Relaxed structures: BiRuO3

In BiRuO3, one Bi atom in 6 was replaced by Mg or Cd. All runs used one cell of 30 atoms, in which the atoms and the lattice relaxed.

Mg substituting for Bi in BiRuO3 (R3c), 1 in 6, relaxed in PBE (VASP):
30
Lattice="-2.8348 4.91 0 2.8348 4.91 0 0 0 -13.2174" pbc="T T T"
Ru 0 6.547 -12.526
O 1.272 5.225 -11.591
O -1.78 6.105 -11.591
O 0.508 8.309 -11.591
Bi 0 3.273 -11.14
Ru 0 0 -10.272
O -0.525 1.772 -9.356
O 1.563 3.57 -9.356
O -1.038 4.479 -9.356
Bi 0 6.547 -8.865
Ru 0 3.273 -8.019
O 0.752 5.011 -7.159
O -1.706 6.663 -7.159
O 0.954 7.965 -7.159
Mg 0 0 -6.554
Ru 0 6.547 -5.947
O -1.236 5.211 -4.991
O 1.775 6.144 -4.991
O -0.538 8.285 -4.991
Bi 0 3.273 -4.749
Ru 0 0 -3.748
O 0.52 1.748 -2.814
O -1.581 3.586 -2.814
O 1.061 4.487 -2.814
Bi 0 6.547 -2.458
Ru 0 3.273 -1.549
O -0.51 5.026 -0.603
O 1.572 6.865 -0.603
O -1.062 7.749 -0.603
Bi 0 0 -0.186

Cd substituting for Bi in BiRuO3 (R3c), 1 in 6, relaxed in PBE (VASP):
30
Lattice="-2.8673 4.9663 0 2.8673 4.9663 0 0 0 -12.956" pbc="T T T"
Ru 0 6.622 -12.261
O 1.287 5.271 -11.371
O -1.813 6.182 -11.371
O 0.526 8.412 -11.371
Bi 0 3.311 -11.024
Ru 0 0 -10.08
O -0.532 1.795 -9.196
O 1.579 3.609 -9.196
O -1.047 4.529 -9.196
Bi 0 6.622 -8.843
Ru 0 3.311 -7.901
O 0.626 5.106 -7.043
O -1.626 6.837 -7.043
O 1 7.922 -7.043
Cd 0 0 -6.806
Ru 0 6.622 -5.81
O -1.121 5.357 -4.693
O 1.656 6.283 -4.693
O -0.535 8.225 -4.693
Bi 0 3.311 -4.556
Ru 0 0 -3.683
O 0.512 1.757 -2.702
O -1.602 3.644 -2.702
O 1.09 4.531 -2.702
Bi 0 6.622 -2.503
Ru 0 3.311 -1.435
O -0.522 5.097 -0.57
O 1.582 6.932 -0.57
O -1.06 7.836 -0.57
Bi 0 0 -0.258
